Relaxed structures: In2PAs

In In2PAs, every In atom was replaced by Al or Ga. Each began in the structure of In2PAs, and the atoms and the lattice relaxed within its symmetry.

In2PAs (P4/mmm), relaxed in PBEsol (VASP):
{"group": "P4/mmm", "cell": {"a": 3.936, "c": 5.545}, "sites": [["As", "1b", 0, 0, 0.5], ["In", "1a", 0, 0, 0], ["In", "1d", 0.5, 0.5, 0.5], ["P", "1c", 0.5, 0.5, 0]]}

In2PAs (P4/mmm), relaxed in vdW-DF3-opt2 (Quantum ESPRESSO):
{"group": "P4/mmm", "cell": {"a": 3.976, "c": 5.601}, "sites": [["As", "1b", 0, 0, 0.5], ["In", "1a", 0, 0, 0], ["In", "1d", 0.5, 0.5, 0.5], ["P", "1c", 0.5, 0.5, 0]]}

In2PAs (P4/mmm), relaxed in r2SCAN+D3(BJ) (GPAW):
{"group": "P4/mmm", "cell": {"a": 3.929, "c": 5.556}, "sites": [["As", "1b", 0, 0, 0.5], ["In", "1a", 0, 0, 0], ["In", "1d", 0.5, 0.5, 0.5], ["P", "1c", 0.5, 0.5, 0]]}

Al2PAs (P4/mmm), relaxed in r2SCAN (VASP):
{"group": "P4/mmm", "cell": {"a": 3.639, "c": 5.164}, "sites": [["Al", "1a", 0, 0, 0], ["Al", "1d", 0.5, 0.5, 0.5], ["As", "1b", 0, 0, 0.5], ["P", "1c", 0.5, 0.5, 0]]}

Al2PAs (P4/mmm), relaxed in vdW-DF3-opt2 (Quantum ESPRESSO):
{"group": "P4/mmm", "cell": {"a": 3.66, "c": 5.182}, "sites": [["Al", "1a", 0, 0, 0], ["Al", "1d", 0.5, 0.5, 0.5], ["As", "1b", 0, 0, 0.5], ["P", "1c", 0.5, 0.5, 0]]}

Al2PAs (P4/mmm), relaxed in r2SCAN+D3(BJ) (GPAW):
{"group": "P4/mmm", "cell": {"a": 3.627, "c": 5.138}, "sites": [["Al", "1a", 0, 0, 0], ["Al", "1d", 0.5, 0.5, 0.5], ["As", "1b", 0, 0, 0.5], ["P", "1c", 0.5, 0.5, 0]]}

Ga2PAs (P4/mmm), unstable to distortion according to a learned potential, relaxed in r2SCAN (VASP):
{"group": "P4/mmm", "cell": {"a": 3.704, "c": 5.192}, "sites": [["As", "1b", 0, 0, 0.5], ["Ga", "1a", 0, 0, 0], ["Ga", "1d", 0.5, 0.5, 0.5], ["P", "1c", 0.5, 0.5, 0]]}

Ga2PAs (P4/mmm), unstable to distortion according to a learned potential, relaxed in vdW-DF3-opt2 (Quantum ESPRESSO):
{"group": "P4/mmm", "cell": {"a": 3.714, "c": 5.239}, "sites": [["As", "1b", 0, 0, 0.5], ["Ga", "1a", 0, 0, 0], ["Ga", "1d", 0.5, 0.5, 0.5], ["P", "1c", 0.5, 0.5, 0]]}

Ga2PAs (P4/mmm), unstable to distortion according to a learned potential, relaxed in r2SCAN+D3(BJ) (GPAW):
{"group": "P4/mmm", "cell": {"a": 3.685, "c": 5.187}, "sites": [["As", "1b", 0, 0, 0.5], ["Ga", "1a", 0, 0, 0], ["Ga", "1d", 0.5, 0.5, 0.5], ["P", "1c", 0.5, 0.5, 0]]}

Ga2PAs (P4/mmm), held on the lattice of In2PAs, relaxed in r2SCAN (VASP):
{"group": "P4/mmm", "cell": {"a": 3.957, "c": 5.593}, "sites": [["As", "1b", 0, 0, 0.5], ["Ga", "1a", 0, 0, 0], ["Ga", "1d", 0.5, 0.5, 0.5], ["P", "1c", 0.5, 0.5, 0]]}

Ga2PAs (P4/mmm), held on the lattice of In2PAs, relaxed in PBEsol (VASP):
{"group": "P4/mmm", "cell": {"a": 3.936, "c": 5.545}, "sites": [["As", "1b", 0, 0, 0.5], ["Ga", "1a", 0, 0, 0], ["Ga", "1d", 0.5, 0.5, 0.5], ["P", "1c", 0.5, 0.5, 0]]}

Ga2PAs (P4/mmm), held on the lattice of In2PAs, relaxed in vdW-DF3-opt2 (Quantum ESPRESSO):
{"group": "P4/mmm", "cell": {"a": 3.976, "c": 5.601}, "sites": [["As", "1b", 0, 0, 0.5], ["Ga", "1a", 0, 0, 0], ["Ga", "1d", 0.5, 0.5, 0.5], ["P", "1c", 0.5, 0.5, 0]]}

Ga2PAs (P4/mmm), held on the lattice of In2PAs, relaxed in r2SCAN+D3(BJ) (GPAW):
{"group": "P4/mmm", "cell": {"a": 3.93, "c": 5.555}, "sites": [["As", "1b", 0, 0, 0.5], ["Ga", "1a", 0, 0, 0], ["Ga", "1d", 0.5, 0.5, 0.5], ["P", "1c", 0.5, 0.5, 0]]}
